Trigonal In3GaGe4O14 from first principles

This crystal was modelled from In2Ge2O7 (Fd-3m) by replacing 25% of the In by Ga in an ordered pattern.

HSE06: hybrid DFT, gave the structure
r2SCAN: meta-GGA DFT, relaxed for itself
MACE-MPA-0: machine-learned potential, relaxed for itself
r2SCAN+D3(BJ): meta-GGA DFT, relaxed for itself

Computing times, on virtual CPUs of a shared AMD EPYC server
Method | k-points | One run
HSE06 | 3×3×3 | 67 s on 2 CPUs
r2SCAN | 4×4×4 | 44 s on 1 CPU
r2SCAN+D3(BJ) | 4×4×4 | 28 s on 1 CPU
MACE-MPA-0 | n/a | under 1 s on 1 CPU
One run is the wall time to compute the 22-atom cell from scratch, at fixed geometry with those k-points, plus any analysis of its bands, orbitals and charges, which differs between methods. Semilocal runs correct the energies, forces and stresses of HSE06 for a coarse k-mesh, and a single run's time leaves them out.

A machine-learned potential finds that this structure, once disturbed, distorts and gains at least 14 meV per atom.

The crystal is trigonal, R-3m (No. 166, hexagonal axes), with a = 6.841 Å, c = 16.599 Å. Its sites are O 6c (0, 0, 0.3850), 18h (0.2750, 0.1375, 0.0560), 18h (0.1367, 0.2734, 0.1920); Ge 3a (0, 0, 0), 9d (0, 1/2, 1/2); Ga 3b (0, 0, 1/2); In 9e (0, 1/2, 0). In has 8 O at 2.15 to 2.37 Å; Ga has 8 O at 1.91 to 2.37 Å; Ge has 6 O at 1.87 to 1.88 Å.

Property | HSE06 | r2SCAN | MACE-MPA-0 | r2SCAN+D3(BJ)
Band gap (eV) | 3.01 | 1.92 | n/a | 1.99
Formation energy (eV/atom) | −1.645 | −1.812 | −1.749 | −1.863
Volume per atom (Å³) | 10.19 | 10.26 | 10.69 | 10.18
Bulk modulus (GPa) | n/a | n/a | 184 | n/a
Harmonic-mean electron mass (m_e) | n/a | 0.225 | n/a | 0.229
Harmonic-mean hole mass (m_e) | n/a | 2.31 | n/a | 2.30
Long-wavelength refractive index | n/a | n/a | n/a | 2.07

In HSE06 the gap is indirect.

At 0 K, HSE06 finds it unstable, with imaginary vibration at the zone centre (down to 148i cm⁻¹).